Relaxed structures: CaPd2Au4

In CaPd2Au4, a fraction x of the Pd atoms was replaced by Pt. Every composition used one cell of 7 atoms with 2 of these sites, and the atoms and the lattice relaxed.

CaPd2Au4 (I4/mmm), relaxed in PBEsol (our DFT code):
{"group": "I4/mmm", "cell": {"a": 6.868, "c": 5.347}, "sites": [["Au", "8h", 0.2009, 0.2009, 0.5], ["Ca", "2a", 0, 0, 0], ["Pd", "4d", 0, 0.5, 0.25]]}

CaPd2Au4 (I4/mmm), relaxed in r2SCAN-L (VASP):
{"group": "I4/mmm", "cell": {"a": 6.986, "c": 5.449}, "sites": [["Au", "8h", 0.2011, 0.2011, 0.5], ["Ca", "2a", 0, 0, 0], ["Pd", "4d", 0, 0.5, 0.25]]}

CaPd2Au4 (I4/mmm), relaxed in r2SCAN+SOC (our DFT code):
{"group": "I4/mmm", "cell": {"a": 6.922, "c": 5.377}, "sites": [["Au", "8h", 0.2002, 0.2002, 0.5], ["Ca", "2a", 0, 0, 0], ["Pd", "4d", 0, 0.5, 0.25]]}

CaPd2Au4 (I4/mmm), relaxed in HSE06 (our DFT code):
{"group": "I4/mmm", "cell": {"a": 6.943, "c": 5.43}, "sites": [["Au", "8h", 0.2008, 0.2008, 0.5], ["Ca", "2a", 0, 0, 0], ["Pd", "4d", 0, 0.5, 0.25]]}

CaPd2Au4 (I4/mmm), relaxed in HISS+SOC (our DFT code):
{"group": "I4/mmm", "cell": {"a": 6.929, "c": 5.408}, "sites": [["Au", "8h", 0.2003, 0.2003, 0.5], ["Ca", "2a", 0, 0, 0], ["Pd", "4d", 0, 0.5, 0.25]]}

CaPdPtAu4 (I-4m2), relaxed in PBEsol (our DFT code):
{"group": "I-4m2", "cell": {"a": 6.854, "c": 5.379}, "sites": [["Au", "8g", 0.2016, 0.2016, 0.5], ["Ca", "2a", 0, 0, 0], ["Pd", "2c", 0, 0.5, 0.25], ["Pt", "2d", 0, 0.5, 0.75]]}

CaPdPtAu4 (I-4m2), relaxed in r2SCAN-L (VASP):
{"group": "I-4m2", "cell": {"a": 6.969, "c": 5.482}, "sites": [["Au", "8g", 0.2019, 0.2019, 0.5], ["Ca", "2a", 0, 0, 0], ["Pd", "2c", 0, 0.5, 0.25], ["Pt", "2d", 0, 0.5, 0.75]]}

CaPdPtAu4 (I-4m2), relaxed in r2SCAN+SOC (our DFT code):
{"group": "I-4m2", "cell": {"a": 6.902, "c": 5.409}, "sites": [["Au", "8g", 0.2011, 0.2011, 0.5], ["Ca", "2a", 0, 0, 0], ["Pd", "2c", 0, 0.5, 0.25], ["Pt", "2d", 0, 0.5, 0.75]]}

CaPdPtAu4 (I-4m2), relaxed in HSE06 (our DFT code):
{"group": "I-4m2", "cell": {"a": 6.911, "c": 5.468}, "sites": [["Au", "8g", 0.2016, 0.2016, 0.5], ["Ca", "2a", 0, 0, 0], ["Pd", "2c", 0, 0.5, 0.25], ["Pt", "2d", 0, 0.5, 0.75]]}

CaPdPtAu4 (I-4m2), relaxed in HISS+SOC (our DFT code):
{"group": "I-4m2", "cell": {"a": 6.892, "c": 5.443}, "sites": [["Au", "8g", 0.2014, 0.2014, 0.5], ["Ca", "2a", 0, 0, 0], ["Pd", "2c", 0, 0.5, 0.25], ["Pt", "2d", 0, 0.5, 0.75]]}

CaPt2Au4 (I4/mmm), relaxed in r2SCAN-L (VASP):
{"group": "I4/mmm", "cell": {"a": 6.957, "c": 5.511}, "sites": [["Au", "8h", 0.2023, 0.2023, 0.5], ["Ca", "2a", 0, 0, 0], ["Pt", "4d", 0, 0.5, 0.25]]}

CaPt2Au4 (I4/mmm), relaxed in r2SCAN+SOC (our DFT code):
{"group": "I4/mmm", "cell": {"a": 6.888, "c": 5.439}, "sites": [["Au", "8h", 0.2016, 0.2016, 0.5], ["Ca", "2a", 0, 0, 0], ["Pt", "4d", 0, 0.5, 0.25]]}
